Computed properties of Na3ScO3 (Pm-3m)

Na3ScO3 was built from Na3LaO3 (Pm-3m) by replacing La by Sc.

Method
The geometry is from r2SCAN (VASP, 520 eV cutoff) under symmetry constraints. Values from the hybrid HSE06 (VASP), PBEsol (VASP) and the machine-learned potential PET-OMAD-S follow a separate relaxation.

Computing times, on virtual CPUs of a shared Intel Xeon server
Method | k-points | One run
r2SCAN (VASP) | 6×6×6 | not given
PBEsol (VASP) | 6×6×6 | not given
rSCAN (GPAW) | 6×6×6 | 2.1 min on 2 CPUs
OFR2 (VASP) | 6×6×6 | not given
HSE06 (VASP) | 4×4×4 | not given
r2SCAN0 (VASP) | 4×4×4 | not given
PET-OMAD-S | n/a | under 1 s on 1 CPU
One run is the wall time to compute the 7-atom cell from scratch, at fixed geometry with those k-points, plus any analysis of its bands, orbitals and charges, which differs between methods. Semilocal runs correct the energies, forces and stresses of HSE06 (VASP) and r2SCAN0 (VASP) for a coarse k-mesh, and a single run's time leaves them out.

The HSE06 k-mesh is coarse, which can put its gap about 0.05 eV off.

Structure
data_Na3ScO3
_symmetry_space_group_name_H-M 'Pm-3m'
_symmetry_Int_Tables_number 221
_cell_length_a 4.46
_cell_length_b 4.46
_cell_length_c 4.46
_cell_angle_alpha 90
_cell_angle_beta 90
_cell_angle_gamma 90
loop_
_atom_site_label
_atom_site_fract_x
_atom_site_fract_y
_atom_site_fract_z
O1 0 0 0.5
Na1 0 0.5 0.5
Sc1 0 0 0

Na has 4 O at 2.23 Å; Sc has 6 O at 2.23 Å.

Properties
Property | r2SCAN | HSE06 | PBEsol | PET-OMAD-S
Band gap (eV) | 2.65 | 3.70 | 2.22 | n/a
Formation energy (eV/atom) | −2.301 | −2.135 | −2.100 | n/a
Volume per atom (Å³) | 12.68 | 12.72 | 12.68 | 12.69
Bulk modulus (GPa) | n/a | n/a | 99 | 95
Harmonic-mean electron mass (m_e) | 0.448 | 0.448 | 0.400 | n/a
Mean electronic permittivity | n/a | n/a | 3.90 | n/a
Shear modulus (GPa) | n/a | n/a | 65 | 62
Debye temperature from elasticity (K) | n/a | n/a | 656 | 641
Highest TO phonon at Γ (cm⁻¹) | n/a | n/a | 457 | 455

In r2SCAN the gap is direct; the valence edge is mainly O p; the conduction edge is mainly Na s and O s.

Stability
At 0 K, PBEsol finds it unstable, with imaginary vibration at the zone centre (down to 65i cm⁻¹).